Ga2AlB2P5 (Cm)

Ga2AlB2P5 was derived from Ga2Al3P5 (Cm; itself made from AlP by substitution) by replacing 66.7% of the Al by B in an ordered pattern.

The geometry is from r2SCAN (VASP, 520 eV cutoff) under symmetry constraints. Single-point runs followed with the hybrid HSE06 (VASP). Values from PBEsol (VASP) follow a separate relaxation.

Computing times, on virtual CPUs of a shared Intel Xeon server
Method | k-points | One run
r2SCAN (VASP) | 6×6×6 | 3.5 min on 2 CPUs
PBEsol (VASP) | 6×6×6 | 3.1 min on 1 CPU
HSE06 (VASP) | 4×4×4 | 7.2 min on 16 CPUs
One run is the wall time to compute the 10-atom cell from scratch, at fixed geometry with those k-points, plus any analysis of its bands, orbitals and charges, which differs between methods.

The formation energy's elemental references include orthorhombic P. Optical values are for the mean permittivity over polarisations, from direct transitions, broadened by 0.1 eV or more, and lack excitons, local fields and phonons. They have a k-mesh of their own (8×8×8), which can leave them a few per cent off. For HSE06 they come from the transitions of r2SCAN, all moved by the difference between the direct gaps, which can jump by a few tenths of an eV where that gap changes its k-point or its bands. The onset of absorption is not the band gap. In tests on known crystals, it was typically 23% too low in PBEsol and 8% too low in r2SCAN, but 9% too high with the hybrid HSE06.

Monoclinic, Cm (No. 8), with a = 12.022 Å, b = 3.565 Å, c = 8.809 Å, β = 119.1°
B 2a (0.6078, 0, 0.420), 2a (0.1985, 0, 0.787)
Al 2a (0.4010, 0, 0.600)
P 2a (0.0222, 0, 0.293), 2a (0.6155, 0, 0.652), 2a (0.1946, 0, 0.010), 2a (0.7791, 0, 0.438), 2a (0.3803, 0, 0.850)
Ga 2a (0.0001, 0, 0.012), 2a (0.8008, 0, 0.189)

Property | r2SCAN | HSE06 | PBEsol
Band gap (eV) | 0.97 | 1.47 | 0.57
Formation energy (eV/atom) | −0.379 | n/a | −0.291
Volume per atom (Å³) | 16.50 | n/a | 16.34
Onset of strong absorption (10 per μm), in eV | 3.28 | 3.73 | 2.86

In r2SCAN the gap is indirect; the valence edge is mainly P p. The hybrid DD-r2SCANH in the program VASP has no result, as it needs a permittivity, and no sound one was reached.

At 0 K, the machine-learned potential PET-OMat-S finds no imaginary vibration in a supercell of 40 atoms. Its r2SCAN energy of mixing from Ga2Al3P5 and Ga2B3P5 in the Cm structure is +55 meV/atom.